Relaxed structures: Al5N2PAs2

In Al5N2PAs2, every Al atom was replaced by B, Ga or In. Each began in the structure of Al5N2PAs2, and the atoms and the lattice relaxed within its symmetry.

Al5N2PAs2 (R3m), relaxed in HSE06:
{"group": "R3m", "cell": {"a": 3.611, "c": 44.999}, "sites": [["Al", "3a", 0, 0, 0.0026], ["Al", "3a", 0, 0, 0.1856], ["Al", "3a", 0, 0, 0.4128], ["Al", "3a", 0, 0, 0.5964], ["Al", "3a", 0, 0, 0.7991], ["As", "3a", 0, 0, 0.3591], ["As", "3a", 0, 0, 0.5426], ["N", "3a", 0, 0, 0.1438], ["N", "3a", 0, 0, 0.7576], ["P", "3a", 0, 0, 0.9504]]}

Al5N2PAs2 (R3m), relaxed in HSEsol:
{"group": "R3m", "cell": {"a": 3.589, "c": 44.834}, "sites": [["Al", "3a", 0, 0, 0.2009], ["Al", "3a", 0, 0, 0.4037], ["Al", "3a", 0, 0, 0.5871], ["Al", "3a", 0, 0, 0.8145], ["Al", "3a", 0, 0, 0.9974], ["As", "3a", 0, 0, 0.4574], ["As", "3a", 0, 0, 0.6408], ["N", "3a", 0, 0, 0.2424], ["N", "3a", 0, 0, 0.8563], ["P", "3a", 0, 0, 0.0495]]}

B5N2PAs2 (R3m), unstable to distortion according to a learned potential, relaxed in PBEsol:
{"group": "R3m", "cell": {"a": 3.056, "c": 37.225}, "sites": [["As", "3a", 0, 0, 0.4568], ["As", "3a", 0, 0, 0.6436], ["B", "3a", 0, 0, 0.2013], ["B", "3a", 0, 0, 0.4018], ["B", "3a", 0, 0, 0.5886], ["B", "3a", 0, 0, 0.8127], ["B", "3a", 0, 0, 0.9984], ["N", "3a", 0, 0, 0.2422], ["N", "3a", 0, 0, 0.8544], ["P", "3a", 0, 0, 0.0502]]}

B5N2PAs2 (R3m), unstable to distortion according to a learned potential, relaxed in HSE06:
{"group": "R3m", "cell": {"a": 3.059, "c": 37.153}, "sites": [["As", "3a", 0, 0, 0.3563], ["As", "3a", 0, 0, 0.5431], ["B", "3a", 0, 0, 0.0017], ["B", "3a", 0, 0, 0.1875], ["B", "3a", 0, 0, 0.4114], ["B", "3a", 0, 0, 0.5982], ["B", "3a", 0, 0, 0.7987], ["N", "3a", 0, 0, 0.1456], ["N", "3a", 0, 0, 0.7579], ["P", "3a", 0, 0, 0.9497]]}

B5N2PAs2 (R3m), unstable to distortion according to a learned potential, relaxed in HSEsol:
{"group": "R3m", "cell": {"a": 3.043, "c": 37.016}, "sites": [["As", "3a", 0, 0, 0.4569], ["As", "3a", 0, 0, 0.6437], ["B", "3a", 0, 0, 0.2012], ["B", "3a", 0, 0, 0.4019], ["B", "3a", 0, 0, 0.5885], ["B", "3a", 0, 0, 0.8125], ["B", "3a", 0, 0, 0.9983], ["N", "3a", 0, 0, 0.2422], ["N", "3a", 0, 0, 0.8544], ["P", "3a", 0, 0, 0.0503]]}

Ga5N2PAs2 (R3m), relaxed in HSE06:
{"group": "R3m", "cell": {"a": 3.663, "c": 45.172}, "sites": [["As", "3a", 0, 0, 0.4563], ["As", "3a", 0, 0, 0.6425], ["Ga", "3a", 0, 0, 0.2007], ["Ga", "3a", 0, 0, 0.4026], ["Ga", "3a", 0, 0, 0.5885], ["Ga", "3a", 0, 0, 0.8126], ["Ga", "3a", 0, 0, 0.9979], ["N", "3a", 0, 0, 0.2435], ["N", "3a", 0, 0, 0.8556], ["P", "3a", 0, 0, 0.0497]]}

Ga5N2PAs2 (R3m), relaxed in HSEsol:
{"group": "R3m", "cell": {"a": 3.629, "c": 44.837}, "sites": [["As", "3a", 0, 0, 0.3577], ["As", "3a", 0, 0, 0.5437], ["Ga", "3a", 0, 0, 0.002], ["Ga", "3a", 0, 0, 0.1873], ["Ga", "3a", 0, 0, 0.4116], ["Ga", "3a", 0, 0, 0.5973], ["Ga", "3a", 0, 0, 0.7993], ["N", "3a", 0, 0, 0.1443], ["N", "3a", 0, 0, 0.7565], ["P", "3a", 0, 0, 0.9503]]}

In5N2PAs2 (R3m), relaxed in PBEsol:
{"group": "R3m", "cell": {"a": 3.938, "c": 49.339}, "sites": [["As", "3a", 0, 0, 0.3581], ["As", "3a", 0, 0, 0.5444], ["In", "3a", 0, 0, 0.0016], ["In", "3a", 0, 0, 0.1874], ["In", "3a", 0, 0, 0.4118], ["In", "3a", 0, 0, 0.597], ["In", "3a", 0, 0, 0.7996], ["N", "3a", 0, 0, 0.1438], ["N", "3a", 0, 0, 0.7558], ["P", "3a", 0, 0, 0.9506]]}

In5N2PAs2 (R3m), relaxed in HSE06:
{"group": "R3m", "cell": {"a": 3.956, "c": 49.277}, "sites": [["As", "3a", 0, 0, 0.3578], ["As", "3a", 0, 0, 0.5442], ["In", "3a", 0, 0, 0.0018], ["In", "3a", 0, 0, 0.1877], ["In", "3a", 0, 0, 0.4114], ["In", "3a", 0, 0, 0.5971], ["In", "3a", 0, 0, 0.7995], ["N", "3a", 0, 0, 0.144], ["N", "3a", 0, 0, 0.7559], ["P", "3a", 0, 0, 0.9505]]}

In5N2PAs2 (R3m), relaxed in HSEsol:
{"group": "R3m", "cell": {"a": 3.915, "c": 48.9}, "sites": [["As", "3a", 0, 0, 0.358], ["As", "3a", 0, 0, 0.5442], ["In", "3a", 0, 0, 0.0018], ["In", "3a", 0, 0, 0.1876], ["In", "3a", 0, 0, 0.4115], ["In", "3a", 0, 0, 0.597], ["In", "3a", 0, 0, 0.7995], ["N", "3a", 0, 0, 0.1439], ["N", "3a", 0, 0, 0.7559], ["P", "3a", 0, 0, 0.9506]]}

Ga5N2PAs2 (R3m), held on the lattice of Al5N2PAs2, relaxed in r2SCAN:
{"group": "R3m", "cell": {"a": 3.617, "c": 44.979}, "sites": [["As", "3a", 0, 0, 0.3577], ["As", "3a", 0, 0, 0.5439], ["Ga", "3a", 0, 0, 0.0018], ["Ga", "3a", 0, 0, 0.1873], ["Ga", "3a", 0, 0, 0.4116], ["Ga", "3a", 0, 0, 0.5972], ["Ga", "3a", 0, 0, 0.7993], ["N", "3a", 0, 0, 0.1443], ["N", "3a", 0, 0, 0.7564], ["P", "3a", 0, 0, 0.9503]]}

Ga5N2PAs2 (R3m), held on the lattice of Al5N2PAs2, relaxed in PBEsol:
{"group": "R3m", "cell": {"a": 3.599, "c": 45.195}, "sites": [["As", "3a", 0, 0, 0.456], ["As", "3a", 0, 0, 0.642], ["Ga", "3a", 0, 0, 0.2007], ["Ga", "3a", 0, 0, 0.4029], ["Ga", "3a", 0, 0, 0.5881], ["Ga", "3a", 0, 0, 0.8131], ["Ga", "3a", 0, 0, 0.9984], ["N", "3a", 0, 0, 0.2435], ["N", "3a", 0, 0, 0.8558], ["P", "3a", 0, 0, 0.0496]]}

Ga5N2PAs2 (R3m), held on the lattice of Al5N2PAs2, relaxed in HSE06:
{"group": "R3m", "cell": {"a": 3.611, "c": 45.002}, "sites": [["As", "3a", 0, 0, 0.4562], ["As", "3a", 0, 0, 0.6421], ["Ga", "3a", 0, 0, 0.2007], ["Ga", "3a", 0, 0, 0.4028], ["Ga", "3a", 0, 0, 0.5884], ["Ga", "3a", 0, 0, 0.8128], ["Ga", "3a", 0, 0, 0.9981], ["N", "3a", 0, 0, 0.2435], ["N", "3a", 0, 0, 0.8558], ["P", "3a", 0, 0, 0.0496]]}

Ga5N2PAs2 (R3m), held on the lattice of Al5N2PAs2, relaxed in HSEsol:
{"group": "R3m", "cell": {"a": 3.589, "c": 44.843}, "sites": [["As", "3a", 0, 0, 0.4562], ["As", "3a", 0, 0, 0.642], ["Ga", "3a", 0, 0, 0.2007], ["Ga", "3a", 0, 0, 0.4029], ["Ga", "3a", 0, 0, 0.5883], ["Ga", "3a", 0, 0, 0.8129], ["Ga", "3a", 0, 0, 0.9981], ["N", "3a", 0, 0, 0.2435], ["N", "3a", 0, 0, 0.8558], ["P", "3a", 0, 0, 0.0496]]}
